BaLaNO (Pca21)

The starting structure is a calculated one from the Open Quantum Materials Database.

Method
We optimised the atoms and lattice with plane-wave HSE06 in our DFT code, keeping the symmetry. We then ran MS1 (VASP) on the result. For comparison we relaxed it with r2SCAN (our DFT code) and r2SCAN+D3(BJ) (our DFT code).

Computing times, on virtual CPUs of a shared AMD EPYC server
Method | k-points | One run
HSE06 (our DFT code) | 3×3×4 | 3.1 min on 2 CPUs
HSE06 (VASP) | 2×2×3 | not given
r2SCAN (our DFT code) | 3×3×4 | 2.3 min on 1 CPU
r2SCAN+D3(BJ) (our DFT code) | 3×3×4 | 56 s on 1 CPU
MS1 (VASP) | 3×3×4 | not given
HISS (our DFT code) | 2×2×2 | 2.7 min on 1 CPU
One run is the wall time to compute the 16-atom cell from scratch, at fixed geometry with those k-points, plus any analysis of its bands, orbitals and charges, which differs between methods. Semilocal runs correct the energies, forces and stresses of HSE06 (VASP) for a coarse k-mesh, and a single run's time leaves them out.

MS1 is a meta-GGA “made simple”, with one fitted parameter. MS1 typically makes a semiconductor's gap 0.6 eV too narrow.

Properties
Property | Method and value
Band gap (eV) | HSE06 gives 2.03, r2SCAN gives 1.40, r2SCAN+D3(BJ) gives 1.41, MS1 gives 1.49
Formation energy (eV/atom) | HSE06 gives −1.937, r2SCAN gives −2.096, r2SCAN+D3(BJ) gives −2.133
Volume per atom (Å³) | HSE06 gives 23.57, r2SCAN gives 23.40, r2SCAN+D3(BJ) gives 23.10
Harmonic-mean electron mass (m_e) | r2SCAN gives 0.449, r2SCAN+D3(BJ) gives 0.457
Harmonic-mean hole mass (m_e) | r2SCAN gives 1.72, r2SCAN+D3(BJ) gives 1.69

In HSE06 the gap is indirect; the valence edge is mainly N p. The machine-learned potential SevenNet-l3i5 has no result, as it relaxes the parent to another structure.

Stability
At 0 K, PBEsol in our DFT code finds no imaginary vibration at the zone centre.

Structure
The crystal is orthorhombic, Pca21 (No. 29), with a = 7.345 Å, b = 8.533 Å, c = 6.016 Å. Its sites are N 4a (0.404, 0.607, 0.106); O 4a (0.433, 0.140, 0.071); Ba 4a (0.083, 0.133, 0.007); La 4a (0.085, 0.617, 0.006). Ba has 1 N at 2.65 and 3 O at 2.60 to 2.63 Å; La has 3 N at 2.41 to 2.42 and 1 O at 2.39 Å.